Relaxed structures: Ag2GaAl4

Films of Ag2GaAl4 with (11-20) faces were cut to different thicknesses. Each has the bulk's composition, and bare surfaces. Indices refer to the conventional cell of the ordered crystal (R-3m). The in-plane lattice was held at the bulk's, and all atoms relaxed.

Ag2GaAl4 (R-3m), relaxed in PBEsol:
{"group": "R-3m", "cell": {"a": 2.98, "c": 44.805}, "sites": [["Ag", "6c", 0, 0, 0.4278], ["Al", "6c", 0, 0, 0.142], ["Al", "6c", 0, 0, 0.2861], ["Ga", "3a", 0, 0, 0]]}

The (11-20) surface of Ag2GaAl4 (R-3m), 4.5 Å film, relaxed in r2SCAN:
21
Lattice="15.1947 0.0519 0 -0.5983 5.1106 0 0 0 15.9982" pbc="T T F"
Ag 10.861 0.364 6.54
Al 1.973 1.133 6.546
Ga -0.299 2.555 6.475
Al 12.624 4.03 6.546
Ag 3.736 4.799 6.54
Al 8.462 1.877 6.609
Al 6.134 3.286 6.609
Ga 0 0 7.999
Al 6.364 0.733 7.999
Al 12.865 1.491 7.999
Ag 4.025 2.236 7.999
Ag 10.571 2.926 7.999
Al 1.732 3.671 7.999
Al 8.232 4.43 7.999
Al 8.462 1.877 9.389
Al 6.134 3.286 9.389
Ag 10.861 0.364 9.458
Al 1.973 1.133 9.452
Ga -0.299 2.555 9.523
Al 12.624 4.03 9.452
Ag 3.736 4.799 9.458

The (11-20) surface of Ag2GaAl4 (R-3m), 4.5 Å film, relaxed in PBEsol:
21
Lattice="15.0528 0.0314 0 -0.5996 5.1219 0 0 0 15.9982" pbc="T T F"
Al 1.989 1.12 6.54
Ga -0.3 2.561 6.483
Al 12.464 4.033 6.54
Ag 10.743 0.359 6.557
Al 8.397 1.855 6.596
Al 6.056 3.299 6.596
Ag 3.71 4.795 6.557
Ga 0 0 7.999
Al 6.301 0.743 7.999
Al 12.72 1.491 7.999
Ag 3.996 2.227 7.999
Ag 10.457 2.926 7.999
Al 1.734 3.663 7.999
Al 8.152 4.41 7.999
Ag 10.743 0.359 9.441
Al 8.397 1.855 9.402
Al 6.056 3.299 9.402
Ag 3.71 4.795 9.441
Al 1.989 1.12 9.459
Ga -0.3 2.561 9.515
Al 12.464 4.033 9.459

The (11-20) surface of Ag2GaAl4 (R-3m), 6.0 Å film, relaxed in r2SCAN:
28
Lattice="15.1947 0.0519 0 -0.5983 5.1106 0 0 0 17.4972" pbc="T T F"
Ag 10.831 0.389 6.596
Al 1.983 1.113 6.648
Ga -0.299 2.555 6.555
Al 12.614 4.05 6.648
Ag 3.766 4.773 6.596
Al 8.493 1.888 6.65
Al 6.104 3.274 6.65
Ag 4.029 2.21 7.867
Ag 10.568 2.952 7.867
Al 6.388 0.753 7.984
Al 12.866 1.498 7.964
Al 1.73 3.665 7.964
Al 8.208 4.409 7.984
Ga 0 0 8.053
Ga -0.299 2.555 9.444
Al 2.029 1.11 9.534
Al 8.507 1.854 9.513
Al 6.089 3.309 9.513
Al 12.567 4.053 9.534
Ag 10.867 0.397 9.63
Ag 3.73 4.766 9.63
Al 6.403 0.719 10.847
Al 12.913 1.494 10.849
Al 1.683 3.668 10.849
Al 8.193 4.444 10.847
Ga 0 0 10.942
Ag 4.065 2.218 10.902
Ag 10.532 2.944 10.902

The (11-20) surface of Ag2GaAl4 (R-3m), 6.0 Å film, relaxed in PBEsol:
28
Lattice="15.0528 0.0314 0 -0.5996 5.1219 0 0 0 17.4972" pbc="T T F"
Ga -0.3 2.561 6.535
Ag 10.722 0.379 6.625
Al 1.981 1.077 6.629
Al 8.421 1.866 6.624
Al 6.032 3.287 6.624
Al 12.472 4.076 6.629
Ag 3.731 4.774 6.625
Ag 3.992 2.205 7.879
Ag 10.461 2.948 7.879
Al 6.315 0.757 7.989
Al 12.729 1.501 7.955
Al 1.724 3.652 7.955
Al 8.138 4.397 7.989
Ga 0 0 8.067
Ga -0.3 2.561 9.43
Al 2.024 1.091 9.543
Al 8.438 1.836 9.508
Al 6.016 3.318 9.508
Al 12.43 4.062 9.543
Ag 10.761 0.388 9.619
Ag 3.692 4.766 9.619
Al 6.332 0.726 10.873
Al 12.772 1.515 10.869
Ag 4.031 2.213 10.872
Ag 10.422 2.94 10.872
Al 1.681 3.638 10.869
Al 8.121 4.427 10.873
Ga 0 0 10.963

The (11-20) surface of Ag2GaAl4 (R-3m), 7.5 Å film, relaxed in r2SCAN:
35
Lattice="15.1947 0.0519 0 -0.5983 5.1106 0 0 0 18.9963" pbc="T T F"
Ag 10.84 0.436 6.589
Al 2.01 1.002 6.636
Ga -0.299 2.555 6.583
Al 12.587 4.161 6.636
Ag 3.757 4.727 6.589
Al 8.505 1.832 6.707
Al 6.091 3.33 6.707
Ag 4.043 2.172 7.92
Ag 10.554 2.99 7.92
Ga 0 0 8.045
Al 6.391 0.748 8.001
Al 12.865 1.572 8.006
Al 1.731 3.591 8.006
Al 8.206 4.414 8.001
Ag 10.859 0.419 9.498
Al 2.027 1.071 9.498
Al 8.497 1.813 9.498
Ga -0.299 2.555 9.498
Al 6.099 3.349 9.498
Al 12.569 4.091 9.498
Ag 3.738 4.743 9.498
Ga 0 0 10.952
Al 6.391 0.748 10.996
Al 12.865 1.572 10.991
Al 1.731 3.591 10.991
Al 8.206 4.414 10.996
Ag 4.043 2.172 11.077
Ag 10.554 2.99 11.077
Al 8.505 1.832 12.289
Al 6.091 3.33 12.289
Ag 10.84 0.436 12.407
Al 2.01 1.002 12.36
Ga -0.299 2.555 12.413
Al 12.587 4.161 12.36
Ag 3.757 4.727 12.407

The (11-20) surface of Ag2GaAl4 (R-3m), 7.5 Å film, relaxed in PBEsol:
35
Lattice="15.0528 0.0314 0 -0.5996 5.1219 0 0 0 18.9963" pbc="T T F"
Ag 10.732 0.421 6.62
Al 2.006 0.994 6.614
Ga -0.3 2.561 6.56
Al 12.447 4.159 6.614
Ag 3.721 4.732 6.62
Al 8.433 1.817 6.692
Al 6.02 3.337 6.692
Ag 4.004 2.171 7.932
Ag 10.449 2.983 7.932
Ga 0 0 8.041
Al 6.322 0.748 7.997
Al 12.73 1.559 7.998
Al 1.723 3.594 7.998
Al 8.131 4.406 7.997
Ag 10.755 0.401 9.498
Al 2.021 1.072 9.498
Al 8.431 1.812 9.498
Ga -0.3 2.561 9.498
Al 6.023 3.341 9.498
Al 12.432 4.081 9.498
Ag 3.698 4.752 9.498
Ga 0 0 10.955
Al 6.322 0.748 10.999
Al 12.73 1.559 10.999
Al 1.723 3.594 10.999
Al 8.131 4.406 10.999
Ag 4.004 2.171 11.064
Ag 10.449 2.983 11.064
Al 8.433 1.817 12.305
Al 6.02 3.337 12.305
Ag 10.732 0.421 12.377
Al 2.006 0.994 12.382
Ga -0.3 2.561 12.436
Al 12.447 4.159 12.382
Ag 3.721 4.732 12.377
